Relaxed structures: Li4Fe4PAs3

The amount of Au in Li4Fe4PAs3 was varied, by putting it in place of one Li atom (next to 5 As and 4 Fe) in cells of 24 and 12 atoms. In each cell the atoms and the lattice relaxed.

Li4Fe4PAs3 (Amm2), relaxed in PBEsol (VASP):
{"group": "Amm2", "cell": {"a": 3.713, "b": 7.429, "c": 12.009}, "sites": [["As", "2b", 0.5, 0, 0.8658], ["As", "4d", 0, 0.2485, 0.6382], ["Fe", "2a", 0, 0, 0.2523], ["Fe", "2a", 0, 0, 0.7527], ["Fe", "4e", 0.5, 0.2485, 0.2526], ["Li", "2b", 0.5, 0, 0.0849], ["Li", "2b", 0.5, 0, 0.5772], ["Li", "4d", 0, 0.2381, 0.4179], ["P", "2b", 0.5, 0, 0.3495]]}

Au substituting for Li (next to 5 As and 4 Fe) in Li4Fe4PAs3 (Amm2), 12.5% Au, relaxed in PBEsol (VASP):
24
Lattice="-7.4338 0 0 0 -7.4326 0 -3.7169 3.7163 6.0176" pbc="T T T"
Li -5.575 -3.716 0.929
Li -1.858 -3.716 0.913
Au -5.575 0 0.87
Li -1.858 0 1.021
As -7.467 -5.532 1.673
As -3.684 -5.532 1.673
As -7.467 -1.901 1.673
As -3.684 -1.901 1.673
Fe -5.575 -1.838 3.021
Fe -7.427 0 3.02
Fe -3.724 0 3.02
Fe -5.575 1.838 3.021
Fe -7.435 -3.716 3.07
Fe -3.716 -3.716 3.07
Fe -9.292 -1.849 3.068
Fe -9.292 1.849 3.068
P -9.292 0 4.22
P -5.575 0 4.223
As -9.292 -3.716 4.407
As -5.575 -3.716 4.411
Li -7.439 -1.772 5.042
Li -3.711 -1.772 5.042
Li -7.439 1.772 5.042
Li -3.711 1.772 5.042
